Crystal record: Ag3Cu7 (P4mm)

The starting structure is a calculated one from the Open Quantum Materials Database.

Method
r2SCAN: meta-GGA DFT (our DFT code), gave the structure
PBEsol: plane-wave DFT (our DFT code), relaxed for itself
MACE-MPA-0: machine-learned potential, relaxed for itself

Computing times, on virtual CPUs of a shared AMD EPYC server
Method | k-points | One run
r2SCAN (our DFT code) | 11×11×2 | 1.7 min on 1 CPU
r2SCAN (VASP) | 11×11×2 | not given
PBEsol (our DFT code) | 11×11×2 | 55 s on 1 CPU
r2SCAN+SOC (our DFT code) | 11×11×2 | 2.4 min on 2 CPUs
HSE06 (our DFT code) | 10×10×2 | 57 s on 6 CPUs
MACE-MPA-0 | n/a | under 1 s on 1 CPU
One run is the wall time to compute the 10-atom cell from scratch, at fixed geometry with those k-points, plus any analysis of its bands, orbitals and charges, which differs between methods.

The density of states is a broadened average over interpolated bands, and can be 20% or more from the value at the Fermi level itself.

Properties
Formation energy (eV/atom): r2SCAN gives 0.071, PBEsol gives 0.062, MACE-MPA-0 gives 0.061
Volume per atom (Å³): r2SCAN gives 13.23, PBEsol gives 12.96, MACE-MPA-0 gives 13.87
Bulk modulus (GPa): PBEsol gives 148, MACE-MPA-0 gives 110
Density of states at E_F (states/eV per atom): r2SCAN gives 0.29, PBEsol gives 0.30
Highest phonon at Γ (cm⁻¹): PBEsol gives 251, MACE-MPA-0 gives 224

It has no band gap in r2SCAN. It has none in HSE06 either.

Stability
At 0 K, PBEsol finds no imaginary vibration at the zone centre. In r2SCAN it is unstable against its elements.

Structure
data_Ag3Cu7
_symmetry_space_group_name_H-M 'P4mm'
_symmetry_Int_Tables_number 99
_cell_length_a 2.76
_cell_length_b 2.76
_cell_length_c 17.367
_cell_angle_alpha 90
_cell_angle_beta 90
_cell_angle_gamma 90
loop_
_atom_site_label
_atom_site_fract_x
_atom_site_fract_y
_atom_site_fract_z
Cu1 0 0 0.0023
Cu2 0 0 0.1773
Cu3 0 0 0.3521
Cu4 0 0 0.7844
Cu5 0.5 0.5 0.0901
Cu6 0.5 0.5 0.2648
Cu7 0.5 0.5 0.4399
Ag1 0 0 0.5486
Ag2 0.5 0.5 0.6758
Ag3 0.5 0.5 0.8932